Relaxed structures: Ru3Pd2Ge2Si3

Hydrostatic pressure was applied to Ru3Pd2Ge2Si3. The atoms and the lattice relaxed at each pressure.

Ru3Pd2Ge2Si3 (Cmmm), unstable to distortion according to a learned potential, relaxed in r2SCAN+D3(BJ):
{"group": "Cmmm", "cell": {"a": 4.218, "b": 21.286, "c": 2.963}, "sites": [["Ge", "4j", 0, 0.0975, 0.5], ["Pd", "4i", 0, 0.2032, 0], ["Ru", "2a", 0, 0, 0], ["Ru", "4i", 0, 0.4018, 0], ["Si", "2c", 0, 0.5, 0.5], ["Si", "4j", 0, 0.304, 0.5]]}

Ru3Pd2Ge2Si3 (Cmmm), at 1.5 GPa, relaxed in r2SCAN:
{"group": "Cmmm", "cell": {"a": 4.228, "b": 21.36, "c": 2.969}, "sites": [["Ge", "4j", 0, 0.0974, 0.5], ["Pd", "4i", 0, 0.2033, 0], ["Ru", "2a", 0, 0, 0], ["Ru", "4i", 0, 0.4019, 0], ["Si", "2c", 0, 0.5, 0.5], ["Si", "4j", 0, 0.3042, 0.5]]}

Ru3Pd2Ge2Si3 (Cmmm), at 1.5 GPa, relaxed in PBEsol:
{"group": "Cmmm", "cell": {"a": 4.215, "b": 21.256, "c": 2.966}, "sites": [["Ge", "4j", 0, 0.0977, 0.5], ["Pd", "4i", 0, 0.2028, 0], ["Ru", "2a", 0, 0, 0], ["Ru", "4i", 0, 0.4016, 0], ["Si", "2c", 0, 0.5, 0.5], ["Si", "4j", 0, 0.3037, 0.5]]}

Ru3Pd2Ge2Si3 (Cmmm), at 1.5 GPa, relaxed in r2SCAN+D3(BJ):
{"group": "Cmmm", "cell": {"a": 4.209, "b": 21.238, "c": 2.956}, "sites": [["Ge", "4j", 0, 0.0976, 0.5], ["Pd", "4i", 0, 0.2031, 0], ["Ru", "2a", 0, 0, 0], ["Ru", "4i", 0, 0.4017, 0], ["Si", "2c", 0, 0.5, 0.5], ["Si", "4j", 0, 0.3039, 0.5]]}

Ru3Pd2Ge2Si3 (Cmmm), at 3 GPa, relaxed in r2SCAN:
{"group": "Cmmm", "cell": {"a": 4.219, "b": 21.304, "c": 2.963}, "sites": [["Ge", "4j", 0, 0.0975, 0.5], ["Pd", "4i", 0, 0.2032, 0], ["Ru", "2a", 0, 0, 0], ["Ru", "4i", 0, 0.4018, 0], ["Si", "2c", 0, 0.5, 0.5], ["Si", "4j", 0, 0.3041, 0.5]]}

Ru3Pd2Ge2Si3 (Cmmm), at 3 GPa, relaxed in PBEsol:
{"group": "Cmmm", "cell": {"a": 4.206, "b": 21.205, "c": 2.96}, "sites": [["Ge", "4j", 0, 0.0978, 0.5], ["Pd", "4i", 0, 0.2027, 0], ["Ru", "2a", 0, 0, 0], ["Ru", "4i", 0, 0.4016, 0], ["Si", "2c", 0, 0.5, 0.5], ["Si", "4j", 0, 0.3036, 0.5]]}

Ru3Pd2Ge2Si3 (Cmmm), at 3 GPa, relaxed in r2SCAN+D3(BJ):
{"group": "Cmmm", "cell": {"a": 4.201, "b": 21.186, "c": 2.95}, "sites": [["Ge", "4j", 0, 0.0977, 0.5], ["Pd", "4i", 0, 0.2031, 0], ["Ru", "2a", 0, 0, 0], ["Ru", "4i", 0, 0.4017, 0], ["Si", "2c", 0, 0.5, 0.5], ["Si", "4j", 0, 0.3038, 0.5]]}

Ru3Pd2Ge2Si3 (Cmmm), at 4.5 GPa, relaxed in r2SCAN:
{"group": "Cmmm", "cell": {"a": 4.211, "b": 21.251, "c": 2.958}, "sites": [["Ge", "4j", 0, 0.0976, 0.5], ["Pd", "4i", 0, 0.2031, 0], ["Ru", "2a", 0, 0, 0], ["Ru", "4i", 0, 0.4018, 0], ["Si", "2c", 0, 0.5, 0.5], ["Si", "4j", 0, 0.304, 0.5]]}

Ru3Pd2Ge2Si3 (Cmmm), at 4.5 GPa, relaxed in PBEsol:
{"group": "Cmmm", "cell": {"a": 4.198, "b": 21.156, "c": 2.954}, "sites": [["Ge", "4j", 0, 0.0978, 0.5], ["Pd", "4i", 0, 0.2027, 0], ["Ru", "2a", 0, 0, 0], ["Ru", "4i", 0, 0.4015, 0], ["Si", "2c", 0, 0.5, 0.5], ["Si", "4j", 0, 0.3035, 0.5]]}

Ru3Pd2Ge2Si3 (Cmmm), at 4.5 GPa, relaxed in r2SCAN+D3(BJ):
{"group": "Cmmm", "cell": {"a": 4.192, "b": 21.137, "c": 2.945}, "sites": [["Ge", "4j", 0, 0.0978, 0.5], ["Pd", "4i", 0, 0.203, 0], ["Ru", "2a", 0, 0, 0], ["Ru", "4i", 0, 0.4016, 0], ["Si", "2c", 0, 0.5, 0.5], ["Si", "4j", 0, 0.3037, 0.5]]}
